Crystal record: CaMnFeAs2 (I-4m2)

The starting structure is that of CaFe2As2 (I4/mmm), with 1/2 of the Fe replaced by Mn in one ordered arrangement.

We optimised the atoms and lattice with plane-wave PBEsol in VASP, keeping the symmetry. For comparison we relaxed it with the machine-learned potential SevenNet-l3i5.

Computing times, on virtual CPUs of a shared server
Method | k-points | One run
PBEsol (VASP) | 10×10×10 | 89 s on 6 CPUs
SevenNet-l3i5 | n/a | under 1 s on 1 CPU
One run is the wall time to compute the 5-atom cell from scratch, at fixed geometry with those k-points, plus any analysis of its bands, orbitals and charges, which differs between methods.

The density of states is a broadened average over interpolated bands, and can be 20% or more from the value at the Fermi level itself. The formation energy's elemental references include antiferromagnetic fcc Mn. Bulk CaMnFeAs2 was computed with parallel spins. At its relaxed geometry under PBEsol, one antiparallel start ends within 15 meV per magnetic atom, so the true order is left open.

Formation energy (eV/atom): PBEsol gives −0.556, SevenNet-l3i5 gives −0.562
Spin moment per atom (μB): PBEsol gives 0.50
Volume per atom (Å³): PBEsol gives 16.67, SevenNet-l3i5 gives 17.21
Bulk modulus (GPa): SevenNet-l3i5 gives 75
Density of states at E_F (states/eV per atom): PBEsol gives 0.67

It has no band gap in PBEsol, and the states at the Fermi level are mainly Fe d and Mn d.

At 0 K, SevenNet-l3i5 finds no imaginary vibration in a supercell of 40 atoms.

The crystal is tetragonal (I-4m2). Its primitive cell in fractional coordinates:
a, b, c = 3.795, 3.795, 6.381 Å; α, β, γ = 107.3°, 107.3°, 90°
Ca 0.5 0.5 0
Mn 0.75 0.25 0.5
Fe 0.25 0.75 0.5
As 0.1317 0.1317 0.2634
As 0.8683 0.8683 0.7366